Relaxed structures: MgLa2Zn

Films of MgLa2Zn with (110) faces were cut to different thicknesses. Each has the bulk's composition, and bare surfaces. The in-plane lattice was held at the bulk's, and all atoms relaxed.

The (110) surface of MgLa2Zn (P4/mmm), 5.3 Å film, relaxed in r2SCAN:
8
Lattice="7.8405 0 0 0 5.4262 0 0 0 15.6662" pbc="T T F"
La 2.33 2.713 6.375
La 5.51 2.713 6.375
Zn 3.92 0 6.538
Mg 0 0 6.932
Mg 0 2.713 8.734
Zn 3.92 2.713 9.128
La 2.33 0 9.291
La 5.51 0 9.291

The (110) surface of MgLa2Zn (P4/mmm), 5.3 Å film, relaxed in PBEsol:
8
Lattice="7.6809 0 0 0 5.337 0 0 0 15.6662" pbc="T T F"
La 2.274 2.669 6.398
La 5.407 2.669 6.398
Zn 3.84 0 6.569
Mg 0 0 6.904
Mg 0 2.669 8.762
Zn 3.84 2.669 9.097
La 2.274 0 9.268
La 5.407 0 9.268

The (110) surface of MgLa2Zn (P4/mmm), 8.0 Å film, relaxed in r2SCAN:
12
Lattice="7.8405 0 0 0 5.4262 0 0 0 18.3324" pbc="T T F"
Mg 0 0 6.532
La 2.151 2.713 6.544
La 5.689 2.713 6.544
Zn 3.92 0 6.606
La 2.101 0 9.166
La 5.739 0 9.166
Mg 0 2.713 9.166
Zn 3.92 2.713 9.166
Zn 3.92 0 11.727
Mg 0 0 11.8
La 2.151 2.713 11.789
La 5.689 2.713 11.789

The (110) surface of MgLa2Zn (P4/mmm), 8.0 Å film, relaxed in PBEsol:
12
Lattice="7.6809 0 0 0 5.337 0 0 0 18.3324" pbc="T T F"
Mg 0 0 6.55
Zn 3.84 0 6.623
La 2.113 2.669 6.576
La 5.568 2.669 6.576
La 2.063 0 9.166
La 5.618 0 9.166
Mg 0 2.669 9.166
Zn 3.84 2.669 9.166
Zn 3.84 0 11.71
Mg 0 0 11.782
La 2.113 2.669 11.757
La 5.568 2.669 11.757

The (110) surface of MgLa2Zn (P4/mmm), 10.7 Å film, relaxed in r2SCAN:
16
Lattice="7.8405 0 0 0 5.4262 0 0 0 20.9986" pbc="T T F"
La 2.279 2.713 6.36
La 5.561 2.713 6.36
Mg 0 0 6.732
Zn 3.92 0 6.665
Mg 0 2.713 8.834
Zn 3.92 2.713 8.967
La 2.138 0 9.35
La 5.703 0 9.35
La 2.138 2.713 11.648
La 5.703 2.713 11.648
Zn 3.92 0 12.031
Mg 0 0 12.164
Mg 0 2.713 14.267
Zn 3.92 2.713 14.333
La 2.279 0 14.639
La 5.561 0 14.639

The (110) surface of MgLa2Zn (P4/mmm), 10.7 Å film, relaxed in PBEsol:
16
Lattice="7.6809 0 0 0 5.337 0 0 0 20.9986" pbc="T T F"
La 2.202 2.669 6.421
La 5.479 2.669 6.421
Zn 3.84 0 6.734
Mg 0 0 6.754
Mg 0 2.669 8.898
Zn 3.84 2.669 8.989
La 2.087 0 9.364
La 5.594 0 9.364
La 2.087 2.669 11.635
La 5.594 2.669 11.635
Zn 3.84 0 12.009
Mg 0 0 12.101
Mg 0 2.669 14.245
Zn 3.84 2.669 14.264
La 2.202 0 14.577
La 5.479 0 14.577
